Computed properties of TiMoPd2Si4 (P4/mmm)

The starting structure is that of TiSi (Pnma), with 1/2 of the Ti replaced by Pd and 1/4 of the Ti replaced by Mo in one ordered arrangement.

We optimised the atoms and lattice with plane-wave PBEsol in VASP, keeping the symmetry. For comparison we relaxed it with the machine-learned potential PET-OMat-S.

Computing times, on virtual CPUs of a shared server
Method | k-points | One run
PBEsol (VASP) | 9×9×6 | 2.1 min on 1 CPU
LAK (VASP) | 9×9×6 | 6.9 min on 1 CPU
PET-OMat-S | n/a | under 1 s on 1 CPU
One run is the wall time to compute the 8-atom cell from scratch, at fixed geometry with those k-points, plus any analysis of its bands, orbitals and charges, which differs between methods.

The density of states is a broadened average over interpolated bands, and can be 20% or more from the value at the Fermi level itself.

The crystal is tetragonal, P4/mmm (No. 123), with a = 4.123 Å, c = 6.470 Å. Its sites are Si 4i (0, 1/2, 0.260); Ti 1c (1/2, 1/2, 0); Mo 1d (1/2, 1/2, 1/2); Pd 1a (0, 0, 0), 1b (0, 0, 1/2).

Property | PBEsol | PET-OMat-S
Formation energy (eV/atom) | −0.512 | −0.411
Volume per atom (Å³) | 13.75 | 14.19
Bulk modulus (GPa) | n/a | 157
Density of states at E_F (states/eV per atom) | 0.50 | n/a

It has no band gap in PBEsol.

At 0 K, PET-OMat-S finds it unstable, with imaginary vibration in a supercell of 64 atoms (down to 55i cm⁻¹).